Relaxed structures from a DFT study of Si on Se's site in WSe2 (P63/mmc)

They can include metastable forms and reference structures, such as a clean host or a free molecule. Learned potentials proposed many of the starting structures, and made any amorphous part.

A periodic cell (Se35SiW18, charge -2), relaxed in r2SCAN+rVV10:
54
Lattice="9.9001 0 0 4.95 8.5737 0 0 0 13.1509" pbc="T T T"
Se 1.648 0.957 1.638
Se 4.955 0.953 1.64
Se 8.259 0.957 1.639
Se 3.3 3.807 1.64
Se 6.608 3.805 1.638
Se 9.905 3.805 1.637
Se 4.952 6.674 1.639
Se 8.248 6.665 1.642
Se 11.556 6.667 1.639
W 3.294 1.893 3.304
W 6.602 1.894 3.304
W 9.898 1.901 3.312
W 8.253 4.749 3.302
W 4.95 4.759 3.293
W 11.543 4.754 3.303
W 6.594 7.624 3.303
W 9.899 7.613 3.3
W 13.197 7.621 3.302
Se 4.954 0.946 4.966
Se 1.644 0.959 4.988
Se 8.263 0.957 4.991
Se 3.309 3.81 4.96
Se 6.601 3.809 4.962
Se 9.905 3.797 4.985
Se 4.952 6.666 4.963
Se 8.254 6.667 4.961
Se 11.553 6.668 4.965
Si 9.896 1.901 8.133
Se 3.271 1.899 8.184
Se 6.627 1.9 8.179
Se 8.26 4.737 8.195
Se 11.534 4.736 8.187
Se 4.946 4.757 8.179
Se 6.584 7.637 8.194
Se 9.899 7.616 8.194
Se 13.21 7.638 8.183
W 1.626 0.971 9.845
W 4.96 0.961 9.844
W 8.289 0.973 9.841
W 3.312 3.814 9.841
W 6.594 3.812 9.842
W 9.905 3.783 9.848
W 4.952 6.658 9.843
W 8.252 6.67 9.847
W 11.561 6.669 9.845
Se 3.301 1.904 11.497
Se 6.601 1.906 11.499
Se 9.9 1.902 11.523
Se 4.945 4.754 11.507
Se 8.239 4.753 11.498
Se 11.555 4.757 11.498
Se 6.588 7.612 11.498
Se 9.902 7.618 11.495
Se 13.205 7.615 11.5

A periodic cell (Se35SiW18), relaxed in r2SCAN+rVV10:
54
Lattice="9.9001 0 0 4.95 8.5737 0 0 0 13.1509" pbc="T T T"
Se 1.655 0.95 1.64
Se 4.952 0.954 1.645
Se 8.25 0.951 1.64
Se 3.301 3.81 1.648
Se 6.6 3.81 1.648
Se 9.902 3.814 1.639
Se 4.951 6.666 1.648
Se 8.251 6.668 1.646
Se 11.552 6.668 1.646
W 3.295 1.899 3.311
W 6.601 1.898 3.31
W 9.898 1.902 3.296
W 4.946 4.756 3.314
W 8.249 4.755 3.31
W 11.544 4.757 3.311
W 6.595 7.619 3.31
W 9.897 7.617 3.308
W 13.197 7.619 3.311
Se 1.64 0.959 4.972
Se 4.952 0.952 4.968
Se 8.265 0.96 4.972
Se 3.299 3.808 4.971
Se 6.604 3.807 4.97
Se 9.902 3.798 4.973
Se 4.951 6.67 4.969
Se 8.253 6.668 4.966
Se 11.551 6.669 4.968
Se 3.311 1.906 8.129
Se 6.587 1.903 8.127
Se 8.229 4.772 8.126
Se 11.562 4.768 8.13
Se 6.601 7.598 8.124
Se 13.195 7.609 8.126
Se 4.954 4.764 8.154
Se 9.895 7.614 8.168
Si 9.911 1.914 8.48
W 1.744 0.893 9.799
W 8.176 0.909 9.797
W 4.956 0.981 9.81
W 3.3 3.808 9.798
W 6.614 3.802 9.801
W 9.898 3.925 9.8
W 4.952 6.686 9.8
W 8.225 6.655 9.811
W 11.581 6.658 9.81
Se 9.906 1.907 11.374
Se 3.316 1.915 11.484
Se 6.587 1.912 11.488
Se 4.951 4.762 11.452
Se 8.224 4.77 11.491
Se 11.573 4.768 11.485
Se 6.595 7.592 11.49
Se 9.895 7.613 11.452
Se 13.203 7.602 11.487

A periodic cell (Se35SiW18, atomic moments summing to 1.5 μB), relaxed in r2SCAN+rVV10:
54
Lattice="9.9001 0 0 4.95 8.5737 0 0 0 13.1509" pbc="T T T"
Se 1.654 0.953 1.641
Se 4.954 0.954 1.644
Se 8.253 0.954 1.642
Se 3.303 3.811 1.645
Se 6.603 3.811 1.644
Se 9.904 3.813 1.641
Se 4.953 6.671 1.644
Se 8.252 6.669 1.645
Se 11.554 6.67 1.645
W 3.295 1.899 3.306
W 6.598 1.899 3.306
W 9.898 1.901 3.299
W 4.947 4.758 3.305
W 8.249 4.755 3.305
W 11.545 4.757 3.305
W 6.595 7.618 3.305
W 9.896 7.616 3.304
W 13.197 7.618 3.306
Se 1.645 0.958 4.968
Se 4.953 0.953 4.963
Se 8.263 0.959 4.968
Se 3.304 3.811 4.962
Se 6.604 3.811 4.964
Se 9.904 3.802 4.968
Se 4.953 6.67 4.964
Se 8.253 6.669 4.963
Se 11.553 6.669 4.963
Se 3.29 1.914 8.146
Se 6.595 1.894 8.137
Se 11.554 4.744 8.146
Se 13.189 7.621 8.138
Si 9.856 1.867 8.197
Se 8.267 4.742 8.164
Se 4.95 4.761 8.171
Se 6.593 7.645 8.164
Se 9.891 7.612 8.165
W 1.674 0.997 9.828
W 4.952 0.966 9.816
W 8.244 0.953 9.806
W 3.287 3.801 9.819
W 6.615 3.785 9.809
W 9.947 3.812 9.831
W 4.938 6.693 9.807
W 8.247 6.667 9.818
W 11.562 6.66 9.816
Se 3.314 1.909 11.498
Se 6.592 1.903 11.486
Se 9.893 1.9 11.476
Se 4.959 4.767 11.454
Se 8.253 4.755 11.476
Se 11.563 4.768 11.499
Se 6.595 7.626 11.474
Se 9.894 7.613 11.467
Se 13.197 7.611 11.484

A periodic cell (Se35SiW18, charge +2), relaxed in r2SCAN+rVV10:
54
Lattice="9.9001 0 0 4.95 8.5737 0 0 0 13.1509" pbc="T T T"
Se 1.666 0.951 1.669
Se 4.957 0.955 1.674
Se 8.258 0.953 1.665
Se 3.308 3.808 1.675
Se 6.61 3.806 1.675
Se 9.907 3.813 1.667
Se 4.959 6.667 1.674
Se 8.259 6.669 1.677
Se 11.56 6.667 1.674
W 3.3 1.9 3.343
W 6.607 1.893 3.338
W 9.91 1.901 3.323
W 4.957 4.755 3.338
W 8.255 4.756 3.338
W 11.546 4.752 3.339
W 6.599 7.617 3.339
W 9.907 7.619 3.336
W 13.202 7.625 3.337
Se 1.643 0.963 4.996
Se 4.963 0.953 4.991
Se 8.278 0.963 4.992
Se 3.309 3.813 4.987
Se 6.613 3.807 4.987
Se 9.909 3.791 4.994
Se 4.958 6.67 4.985
Se 8.261 6.67 4.988
Se 11.561 6.671 4.987
Se 8.218 4.777 8.126
Se 6.59 7.588 8.11
Se 3.268 1.878 8.168
Se 6.639 1.915 8.191
Si 9.927 1.955 8.163
Se 4.944 4.77 8.169
Se 11.522 4.758 8.159
Se 9.889 7.624 8.16
Se 13.217 7.619 8.175
W 1.557 0.87 9.796
W 4.951 0.967 9.813
W 8.345 0.956 9.836
W 3.288 3.811 9.806
W 6.623 3.846 9.819
W 9.826 3.806 9.797
W 4.988 6.706 9.826
W 8.236 6.67 9.821
W 11.546 6.673 9.815
Se 3.259 1.894 11.447
Se 6.611 1.907 11.467
Se 9.905 1.915 11.516
Se 4.937 4.766 11.475
Se 8.224 4.769 11.516
Se 11.531 4.75 11.464
Se 6.597 7.61 11.528
Se 9.891 7.629 11.476
Se 13.185 7.615 11.484

A periodic cell (Se35SiW18, charge -1, atomic moments summing to 0.6 μB), relaxed in r2SCAN+rVV10:
54
Lattice="9.9001 0 0 4.95 8.5737 0 0 0 13.1509" pbc="T T T"
Se 1.653 0.953 1.638
Se 4.953 0.954 1.64
Se 8.253 0.954 1.638
Se 3.301 3.81 1.642
Se 6.603 3.81 1.641
Se 9.903 3.812 1.638
Se 4.952 6.669 1.641
Se 8.251 6.668 1.641
Se 11.553 6.669 1.64
W 3.294 1.897 3.304
W 6.599 1.897 3.303
W 9.897 1.901 3.299
W 4.946 4.757 3.302
W 8.248 4.755 3.303
W 11.543 4.757 3.304
W 6.595 7.619 3.303
W 9.897 7.616 3.302
W 13.196 7.619 3.303
Se 1.644 0.957 4.971
Se 4.953 0.952 4.964
Se 8.261 0.958 4.971
Se 3.302 3.81 4.963
Se 6.603 3.809 4.963
Se 9.903 3.802 4.971
Se 4.952 6.669 4.963
Se 8.253 6.668 4.962
Se 11.552 6.669 4.963
Se 3.288 1.903 8.153
Se 6.609 1.903 8.15
Se 4.949 4.761 8.154
Se 8.247 4.753 8.158
Se 11.546 4.751 8.154
Se 6.592 7.62 8.156
Se 9.897 7.617 8.169
Se 13.205 7.626 8.151
Si 9.903 1.906 8.26
W 1.67 0.943 9.818
W 4.959 0.968 9.819
W 8.249 0.952 9.815
W 3.311 3.815 9.811
W 6.599 3.812 9.813
W 9.903 3.835 9.819
W 4.953 6.666 9.813
W 8.246 6.667 9.82
W 11.568 6.668 9.819
Se 3.308 1.912 11.478
Se 6.594 1.911 11.481
Se 9.903 1.904 11.46
Se 4.947 4.758 11.475
Se 8.232 4.761 11.48
Se 11.564 4.762 11.478
Se 6.591 7.603 11.48
Se 9.899 7.617 11.466
Se 13.206 7.608 11.481

A periodic cell (Se35SiW18), relaxed in r2SCAN+rVV10:
54
Lattice="9.9001 0 0 4.95 8.5737 0 0 0 13.1509" pbc="T T T"
Se 1.655 0.952 1.637
Se 4.952 0.954 1.641
Se 8.251 0.953 1.637
Se 3.302 3.812 1.644
Se 6.599 3.812 1.644
Se 9.902 3.814 1.637
Se 4.951 6.667 1.644
Se 8.252 6.67 1.643
Se 11.551 6.67 1.641
W 3.295 1.899 3.304
W 6.598 1.898 3.302
W 9.896 1.901 3.291
W 4.944 4.757 3.308
W 8.247 4.756 3.303
W 11.544 4.758 3.303
W 6.594 7.617 3.303
W 9.896 7.617 3.302
W 13.195 7.618 3.303
Se 1.644 0.958 4.961
Se 4.953 0.953 4.961
Se 8.262 0.958 4.96
Se 3.3 3.809 4.963
Se 6.604 3.808 4.963
Se 9.903 3.803 4.962
Se 4.951 6.671 4.962
Se 8.253 6.669 4.96
Se 11.551 6.67 4.961
Se 6.584 1.899 8.149
Se 8.224 4.775 8.145
Se 11.565 4.773 8.15
Se 6.6 7.594 8.142
Se 13.189 7.609 8.146
Se 3.315 1.907 8.15
Se 4.956 4.767 8.209
Se 9.889 7.612 8.217
Si 9.915 1.917 8.632
W 1.808 0.857 9.842
W 8.119 0.876 9.84
W 4.956 0.999 9.844
W 3.284 3.8 9.833
W 6.637 3.787 9.835
W 9.898 4 9.842
W 8.201 6.641 9.844
W 4.951 6.717 9.835
W 11.596 6.65 9.843
Se 9.908 1.911 11.328
Se 3.326 1.918 11.532
Se 6.576 1.909 11.536
Se 4.954 4.764 11.463
Se 8.214 4.777 11.539
Se 11.58 4.776 11.532
Se 6.597 7.581 11.54
Se 9.89 7.611 11.466
Se 13.194 7.594 11.535

A periodic cell (Se75SiW38, charge -2), relaxed in r2SCAN+rVV10:
114
Lattice="-11.5501 -8.5737 0 -13.2001 5.7158 0 -6.6001 0 -13.1509" pbc="T T T"
Se -16.506 -7.619 -11.508
Se -24.751 -4.763 -11.513
Se -21.447 -4.766 -11.507
Se -18.152 -4.769 -11.507
Se -14.854 -4.764 -11.507
Se -26.405 -1.903 -11.51
Se -23.101 -1.906 -11.513
Se -19.8 -1.911 -11.509
Se -16.501 -1.909 -11.511
Se -13.2 -1.904 -11.513
Se -9.897 -1.902 -11.509
Se -24.751 0.954 -11.513
Se -21.45 0.952 -11.512
Se -18.15 0.952 -11.513
Se -14.851 0.953 -11.513
Se -11.546 0.955 -11.51
Se -8.246 0.956 -11.508
Se -19.801 3.815 -11.508
Se -16.504 3.813 -11.511
W -18.151 -6.669 -9.833
W -14.856 -6.669 -9.843
W -26.402 -3.809 -9.848
W -23.101 -3.81 -9.849
W -19.796 -3.815 -9.841
W -16.505 -3.813 -9.843
W -13.199 -3.809 -9.849
W -24.751 -0.952 -9.848
W -21.45 -0.954 -9.848
W -18.15 -0.953 -9.847
W -14.851 -0.953 -9.848
W -11.549 -0.951 -9.846
W -8.249 -0.945 -9.842
W -23.1 1.906 -9.848
W -19.799 1.904 -9.849
W -16.501 1.906 -9.848
W -13.199 1.906 -9.848
W -9.894 1.903 -9.842
W -18.151 4.768 -9.843
Se -16.507 -7.617 -8.161
Se -21.452 -4.763 -8.179
Se -18.149 -4.772 -8.159
Se -14.85 -4.762 -8.181
Se -11.55 -4.762 -8.183
Se -26.402 -1.905 -8.182
Se -23.101 -1.906 -8.183
Se -19.799 -1.906 -8.181
Se -16.501 -1.906 -8.181
Se -13.2 -1.905 -8.183
Se -9.9 -1.904 -8.181
Se -21.449 0.952 -8.184
Se -18.15 0.952 -8.183
Se -14.85 0.953 -8.184
Se -11.549 0.953 -8.18
Se -8.241 0.957 -8.159
Se -19.8 3.809 -8.18
Se -16.501 3.812 -8.182
Se -13.201 3.812 -8.184
Si -18.156 -6.667 -4.997
Se -14.885 -6.669 -4.956
Se -11.559 -6.664 -4.964
Se -23.102 -3.811 -4.961
Se -19.784 -3.84 -4.956
Se -16.52 -3.837 -4.954
Se -13.201 -3.808 -4.962
Se -9.894 -3.805 -4.964
Se -21.45 -0.962 -4.963
Se -18.151 -0.966 -4.958
Se -14.85 -0.958 -4.962
Se -11.54 -0.945 -4.957
Se -8.236 -0.922 -4.955
Se -4.967 -0.924 -4.956
Se -19.801 1.905 -4.961
Se -16.506 1.907 -4.963
Se -13.197 1.909 -4.962
Se -9.868 1.904 -4.953
Se -14.862 4.77 -4.958
W -13.204 -7.616 -3.297
W -21.457 -4.76 -3.296
W -18.151 -4.8 -3.287
W -14.845 -4.758 -3.297
W -11.547 -4.759 -3.302
W -8.25 -4.769 -3.301
W -23.108 -1.903 -3.301
W -19.804 -1.911 -3.296
W -16.496 -1.907 -3.295
W -13.194 -1.903 -3.299
W -9.896 -1.906 -3.295
W -6.602 -1.911 -3.297
W -18.152 0.946 -3.301
W -14.851 0.952 -3.302
W -11.551 0.958 -3.294
W -8.22 0.971 -3.287
W -4.985 0.971 -3.292
W -16.505 3.809 -3.297
W -13.207 3.816 -3.3
Se -14.852 -6.658 -1.634
Se -11.553 -6.663 -1.638
Se -23.107 -3.807 -1.635
Se -19.811 -3.814 -1.632
Se -16.492 -3.813 -1.633
Se -13.195 -3.807 -1.636
Se -9.895 -3.812 -1.636
Se -6.601 -3.817 -1.636
Se -21.454 -0.957 -1.638
Se -18.151 -0.959 -1.638
Se -14.845 -0.952 -1.637
Se -8.244 -0.959 -1.631
Se -4.958 -0.959 -1.634
Se -11.545 -0.948 -1.636
Se -16.504 1.902 -1.638
Se -13.204 1.911 -1.638
Se -9.904 1.915 -1.631
Se -6.601 1.905 -1.6
Se -14.858 4.768 -1.638

A periodic cell (Se75SiW38), relaxed in r2SCAN+rVV10:
114
Lattice="-11.5501 -8.5737 0 -13.2001 5.7158 0 -6.6001 0 -13.1509" pbc="T T T"
Se -24.75 -4.763 -11.559
Se -21.447 -4.763 -11.55
Se -26.403 -1.902 -11.553
Se -23.1 -1.905 -11.556
Se -19.8 -1.908 -11.553
Se -16.502 -1.909 -11.553
Se -13.2 -1.907 -11.557
Se -9.896 -1.903 -11.554
Se -24.751 0.953 -11.556
Se -21.449 0.954 -11.555
Se -18.153 0.953 -11.556
Se -14.849 0.954 -11.561
Se -11.548 0.955 -11.557
Se -8.25 0.952 -11.551
Se -16.505 3.814 -11.552
Se -16.499 -7.621 -11.549
Se -18.151 -4.761 -11.549
Se -14.853 -4.764 -11.549
Se -19.801 3.814 -11.549
W -18.151 -6.669 -9.89
W -14.852 -6.669 -9.883
W -26.4 -3.811 -9.892
W -23.101 -3.811 -9.891
W -19.8 -3.811 -9.883
W -16.502 -3.812 -9.883
W -13.201 -3.81 -9.89
W -24.751 -0.953 -9.892
W -21.451 -0.953 -9.891
W -18.151 -0.952 -9.89
W -14.85 -0.952 -9.895
W -11.551 -0.952 -9.893
W -8.25 -0.951 -9.883
W -23.101 1.906 -9.892
W -19.801 1.906 -9.889
W -16.5 1.905 -9.894
W -13.2 1.906 -9.894
W -9.899 1.905 -9.885
W -18.152 4.765 -9.882
Se -16.507 -7.616 -8.217
Se -21.453 -4.762 -8.225
Se -18.151 -4.771 -8.218
Se -14.848 -4.761 -8.224
Se -11.549 -4.763 -8.229
Se -26.396 -1.907 -8.227
Se -23.1 -1.905 -8.229
Se -19.801 -1.901 -8.226
Se -16.498 -1.901 -8.228
Se -13.2 -1.903 -8.229
Se -9.904 -1.906 -8.227
Se -21.451 0.953 -8.228
Se -18.148 0.954 -8.228
Se -14.849 0.954 -8.232
Se -11.554 0.952 -8.229
Se -8.245 0.957 -8.218
Se -19.801 3.809 -8.222
Se -16.496 3.808 -8.228
Se -13.2 3.809 -8.229
Se -14.826 -6.66 -4.999
Se -11.544 -6.666 -4.988
Se -23.112 -3.803 -4.984
Se -19.819 -3.793 -4.999
Se -16.48 -3.793 -5
Se -13.189 -3.804 -4.983
Se -9.902 -3.816 -4.99
Se -18.148 -0.957 -4.979
Se -8.255 -0.978 -4.998
Se -4.945 -0.981 -4.999
Se -21.455 -0.947 -4.989
Se -14.841 -0.946 -4.987
Se -11.546 -0.949 -4.978
Se -19.8 1.892 -4.982
Se -16.499 1.895 -4.988
Se -13.21 1.91 -4.987
Se -9.926 1.915 -4.998
Se -14.855 4.764 -4.979
Si -18.151 -6.672 -4.62
W -13.189 -7.607 -3.32
W -21.458 -4.757 -3.327
W -14.842 -4.759 -3.327
W -11.543 -4.766 -3.321
W -8.257 -4.766 -3.321
W -18.149 -4.646 -3.326
W -23.099 -1.897 -3.321
W -19.817 -1.902 -3.32
W -16.479 -1.902 -3.32
W -13.197 -1.898 -3.32
W -9.894 -1.922 -3.319
W -6.6 -1.913 -3.326
W -18.144 0.947 -3.321
W -8.351 0.894 -3.323
W -4.849 0.893 -3.324
W -14.85 0.954 -3.32
W -11.563 0.969 -3.319
W -16.506 3.792 -3.319
W -13.207 3.811 -3.321
Se -6.601 1.905 -1.757
Se -11.544 -6.667 -1.653
Se -23.106 -3.807 -1.66
Se -13.195 -3.808 -1.661
Se -9.903 -3.817 -1.651
Se -6.6 -3.817 -1.661
Se -18.149 -0.96 -1.662
Se -21.455 -0.947 -1.652
Se -14.841 -0.947 -1.652
Se -11.545 -0.948 -1.661
Se -16.499 1.895 -1.652
Se -13.209 1.911 -1.652
Se -14.856 4.766 -1.661
Se -14.821 -6.652 -1.642
Se -19.829 -3.793 -1.643
Se -16.471 -3.793 -1.643
Se -8.251 -0.988 -1.641
Se -4.948 -0.988 -1.642
Se -9.932 1.923 -1.643

A periodic cell (Se75SiW38, charge -1, atomic moments summing to 0.6 μB), relaxed in r2SCAN+rVV10:
114
Lattice="-11.5501 -8.5737 0 -13.2001 5.7158 0 -6.6001 0 -13.1509" pbc="T T T"
Se -16.501 -7.621 -11.534
Se -24.751 -4.763 -11.538
Se -21.449 -4.764 -11.534
Se -18.151 -4.764 -11.534
Se -14.852 -4.764 -11.534
Se -26.403 -1.904 -11.536
Se -23.101 -1.906 -11.537
Se -19.8 -1.908 -11.535
Se -16.501 -1.908 -11.536
Se -13.201 -1.906 -11.537
Se -9.899 -1.904 -11.536
Se -24.751 0.953 -11.537
Se -21.451 0.952 -11.537
Se -18.151 0.952 -11.537
Se -14.85 0.953 -11.539
Se -11.549 0.953 -11.537
Se -8.25 0.952 -11.535
Se -19.801 3.812 -11.534
Se -16.503 3.812 -11.536
W -18.15 -6.668 -9.869
W -14.852 -6.669 -9.868
W -26.4 -3.81 -9.873
W -23.1 -3.811 -9.872
W -19.799 -3.812 -9.868
W -16.502 -3.812 -9.868
W -13.2 -3.81 -9.872
W -24.75 -0.953 -9.873
W -21.45 -0.953 -9.873
W -18.15 -0.953 -9.872
W -14.85 -0.952 -9.873
W -11.55 -0.952 -9.873
W -8.25 -0.95 -9.868
W -23.1 1.906 -9.873
W -19.8 1.905 -9.872
W -16.5 1.905 -9.873
W -13.2 1.906 -9.874
W -9.898 1.905 -9.869
W -18.151 4.765 -9.868
Se -16.505 -7.619 -8.199
Se -21.451 -4.763 -8.206
Se -18.15 -4.769 -8.199
Se -14.849 -4.763 -8.206
Se -11.55 -4.763 -8.209
Se -26.4 -1.906 -8.208
Se -23.1 -1.906 -8.209
Se -19.8 -1.905 -8.207
Se -16.5 -1.904 -8.207
Se -13.2 -1.905 -8.208
Se -9.901 -1.905 -8.207
Se -21.45 0.952 -8.209
Se -18.15 0.953 -8.208
Se -14.85 0.953 -8.21
Se -11.551 0.952 -8.208
Se -8.246 0.955 -8.199
Se -19.8 3.81 -8.206
Se -16.5 3.81 -8.208
Se -13.201 3.81 -8.209
Se -14.863 -6.663 -4.989
Se -11.555 -6.665 -4.992
Se -23.108 -3.807 -4.99
Se -19.798 -3.823 -4.989
Se -16.502 -3.823 -4.989
Se -13.194 -3.805 -4.99
Se -9.896 -3.808 -4.992
Se -21.451 -0.957 -4.992
Se -18.149 -0.963 -4.986
Se -14.847 -0.955 -4.99
Se -11.542 -0.947 -4.986
Se -8.24 -0.944 -4.989
Se -4.96 -0.946 -4.99
Se -19.799 1.898 -4.989
Se -16.503 1.904 -4.991
Se -13.2 1.909 -4.99
Se -9.889 1.911 -4.988
Se -14.859 4.768 -4.986
Si -18.151 -6.669 -4.857
W -13.202 -7.613 -3.324
W -21.461 -4.757 -3.326
W -14.84 -4.756 -3.326
W -11.545 -4.761 -3.329
W -8.251 -4.768 -3.328
W -18.15 -4.742 -3.316
W -23.105 -1.902 -3.329
W -19.807 -1.91 -3.325
W -16.492 -1.909 -3.324
W -13.194 -1.901 -3.327
W -9.893 -1.909 -3.324
W -6.6 -1.917 -3.326
W -18.149 0.945 -3.328
W -8.269 0.941 -3.315
W -4.932 0.941 -3.317
W -14.85 0.952 -3.329
W -11.551 0.961 -3.324
W -16.507 3.805 -3.324
W -13.207 3.814 -3.328
Se -14.837 -6.653 -1.654
Se -11.55 -6.664 -1.664
Se -23.109 -3.806 -1.663
Se -19.821 -3.806 -1.653
Se -16.479 -3.805 -1.653
Se -13.192 -3.805 -1.663
Se -9.897 -3.813 -1.663
Se -6.599 -3.82 -1.664
Se -21.453 -0.954 -1.664
Se -18.149 -0.96 -1.666
Se -14.844 -0.95 -1.664
Se -8.244 -0.973 -1.652
Se -4.956 -0.974 -1.653
Se -11.543 -0.947 -1.665
Se -16.501 1.9 -1.664
Se -13.204 1.91 -1.664
Se -9.915 1.921 -1.653
Se -6.6 1.905 -1.674
Se -14.857 4.767 -1.666

A periodic cell (Se35SiW18), relaxed in HSE06:
54
Lattice="9.9001 0 0 4.95 8.5737 0 0 0 13.1509" pbc="T T T"
Se 1.655 0.95 1.649
Se 8.25 0.951 1.649
Se 9.902 3.814 1.648
Se 4.952 0.954 1.653
Se 3.301 3.81 1.656
Se 6.6 3.81 1.655
Se 4.951 6.666 1.656
Se 8.251 6.668 1.655
Se 11.552 6.668 1.654
W 3.294 1.898 3.306
W 6.599 1.898 3.305
W 9.897 1.901 3.292
W 4.945 4.756 3.308
W 8.247 4.755 3.305
W 11.544 4.757 3.305
W 6.594 7.617 3.305
W 9.896 7.617 3.303
W 13.196 7.618 3.305
Se 1.641 0.958 4.954
Se 4.952 0.952 4.952
Se 8.264 0.959 4.954
Se 3.299 3.808 4.954
Se 6.604 3.808 4.954
Se 9.902 3.8 4.955
Se 4.951 6.669 4.953
Se 8.253 6.668 4.951
Se 11.551 6.669 4.952
Se 3.312 1.907 8.144
Se 6.588 1.904 8.142
Se 8.23 4.773 8.141
Se 11.562 4.769 8.144
Se 6.601 7.598 8.139
Se 13.195 7.608 8.14
Se 4.954 4.764 8.169
Se 9.894 7.615 8.181
Si 9.912 1.913 8.51
W 1.75 0.892 9.809
W 8.172 0.906 9.807
W 4.957 0.982 9.813
W 3.3 3.809 9.803
W 6.615 3.802 9.805
W 9.9 3.93 9.809
W 4.953 6.687 9.804
W 8.226 6.655 9.814
W 11.581 6.659 9.813
Se 9.905 1.907 11.365
Se 4.951 4.762 11.443
Se 9.895 7.614 11.441
Se 3.319 1.917 11.477
Se 6.584 1.913 11.479
Se 8.222 4.771 11.482
Se 11.574 4.771 11.477
Se 6.595 7.59 11.482
Se 13.202 7.598 11.479

A periodic cell (Se35SiW18, charge -1, net moment 1 μB), relaxed in HSE06:
54
Lattice="9.9001 0 0 4.95 8.5737 0 0 0 13.1509" pbc="T T T"
Se 1.652 0.952 1.647
Se 4.952 0.953 1.65
Se 8.252 0.953 1.647
Se 9.902 3.811 1.647
Se 11.552 6.668 1.65
Se 3.3 3.809 1.651
Se 6.602 3.809 1.651
Se 4.951 6.669 1.651
Se 8.25 6.668 1.651
W 3.295 1.898 3.304
W 6.599 1.898 3.303
W 9.897 1.901 3.299
W 4.947 4.758 3.302
W 8.249 4.755 3.303
W 11.544 4.757 3.304
W 6.596 7.619 3.303
W 9.897 7.616 3.301
W 13.196 7.619 3.303
Se 1.643 0.957 4.962
Se 4.952 0.951 4.954
Se 8.261 0.957 4.962
Se 3.301 3.809 4.953
Se 6.602 3.809 4.953
Se 9.902 3.801 4.961
Se 4.951 6.668 4.953
Se 8.252 6.668 4.952
Se 11.551 6.668 4.954
Se 3.289 1.904 8.162
Se 6.61 1.904 8.16
Se 4.95 4.761 8.164
Se 8.248 4.753 8.167
Se 11.547 4.751 8.164
Se 6.593 7.621 8.165
Se 9.899 7.618 8.178
Se 13.206 7.627 8.161
Si 9.904 1.907 8.269
W 1.669 0.942 9.818
W 4.958 0.968 9.819
W 8.248 0.952 9.815
W 3.31 3.815 9.811
W 6.598 3.812 9.813
W 9.902 3.834 9.819
W 4.952 6.666 9.813
W 8.245 6.666 9.82
W 11.567 6.668 9.819
Se 3.309 1.912 11.468
Se 6.595 1.912 11.472
Se 9.904 1.905 11.451
Se 4.948 4.759 11.466
Se 8.233 4.762 11.471
Se 11.565 4.763 11.469
Se 6.592 7.604 11.471
Se 9.9 7.618 11.457
Se 13.207 7.609 11.471

A periodic cell (Se35SiW18, charge -2), relaxed in HSE06:
54
Lattice="9.9001 0 0 4.95 8.5737 0 0 0 13.1509" pbc="T T T"
Se 1.647 0.956 1.648
Se 4.954 0.952 1.649
Se 8.258 0.956 1.649
Se 3.299 3.806 1.65
Se 6.607 3.804 1.648
Se 9.904 3.804 1.647
Se 4.951 6.673 1.648
Se 11.555 6.666 1.649
Se 8.247 6.664 1.652
W 3.295 1.893 3.304
W 6.602 1.895 3.304
W 9.899 1.901 3.312
W 8.254 4.75 3.302
W 4.951 4.759 3.292
W 11.544 4.755 3.303
W 6.595 7.624 3.303
W 9.9 7.614 3.3
W 13.198 7.622 3.302
Se 4.954 0.946 4.957
Se 1.643 0.958 4.979
Se 8.262 0.956 4.982
Se 3.308 3.809 4.95
Se 6.6 3.808 4.952
Se 9.904 3.796 4.976
Se 4.951 6.665 4.953
Se 8.253 6.666 4.952
Se 11.552 6.668 4.955
Si 9.897 1.902 8.143
Se 3.272 1.899 8.194
Se 6.628 1.9 8.189
Se 8.261 4.738 8.204
Se 11.535 4.736 8.197
Se 4.947 4.757 8.189
Se 6.585 7.638 8.203
Se 9.9 7.617 8.203
Se 13.211 7.639 8.192
W 1.626 0.97 9.845
W 4.959 0.961 9.844
W 8.288 0.972 9.841
W 3.311 3.813 9.841
W 6.593 3.812 9.842
W 9.905 3.782 9.848
W 4.951 6.657 9.843
W 8.252 6.669 9.847
W 11.56 6.668 9.845
Se 3.302 1.904 11.487
Se 6.602 1.907 11.49
Se 9.901 1.903 11.513
Se 4.946 4.755 11.497
Se 8.24 4.754 11.488
Se 11.556 4.757 11.489
Se 6.589 7.613 11.488
Se 9.902 7.619 11.485
Se 13.206 7.616 11.491

A periodic cell (Se35SiW18, charge +2), relaxed in HSE06:
54
Lattice="9.9001 0 0 4.95 8.5737 0 0 0 13.1509" pbc="T T T"
Se 1.666 0.95 1.686
Se 4.957 0.955 1.693
Se 8.258 0.952 1.683
Se 3.307 3.807 1.694
Se 6.609 3.806 1.692
Se 9.908 3.814 1.684
Se 4.959 6.667 1.693
Se 8.259 6.669 1.694
Se 11.56 6.667 1.693
W 3.299 1.898 3.349
W 6.607 1.893 3.344
W 9.907 1.901 3.326
W 4.955 4.754 3.344
W 8.254 4.753 3.342
W 11.547 4.752 3.345
W 6.598 7.617 3.343
W 9.906 7.618 3.341
W 13.201 7.624 3.343
Se 1.64 0.964 4.987
Se 4.963 0.953 4.986
Se 8.279 0.964 4.986
Se 3.308 3.812 4.984
Se 6.613 3.807 4.982
Se 9.909 3.79 4.987
Se 4.958 6.67 4.98
Se 8.26 6.669 4.979
Se 11.56 6.671 4.982
Se 8.216 4.779 8.13
Se 6.591 7.583 8.115
Se 3.266 1.875 8.172
Se 6.642 1.918 8.195
Si 9.932 1.96 8.182
Se 4.946 4.772 8.172
Se 11.523 4.762 8.162
Se 9.888 7.623 8.163
Se 13.22 7.618 8.178
W 1.565 0.866 9.791
W 8.336 0.949 9.834
W 4.954 0.967 9.806
W 3.286 3.812 9.799
W 6.622 3.847 9.813
W 9.827 3.817 9.794
W 4.99 6.706 9.822
W 8.238 6.67 9.816
W 11.548 6.675 9.808
Se 3.259 1.891 11.428
Se 11.531 4.752 11.447
Se 6.612 1.908 11.45
Se 9.906 1.915 11.493
Se 4.935 4.766 11.458
Se 8.222 4.771 11.501
Se 6.598 7.609 11.513
Se 9.891 7.63 11.458
Se 13.185 7.613 11.469
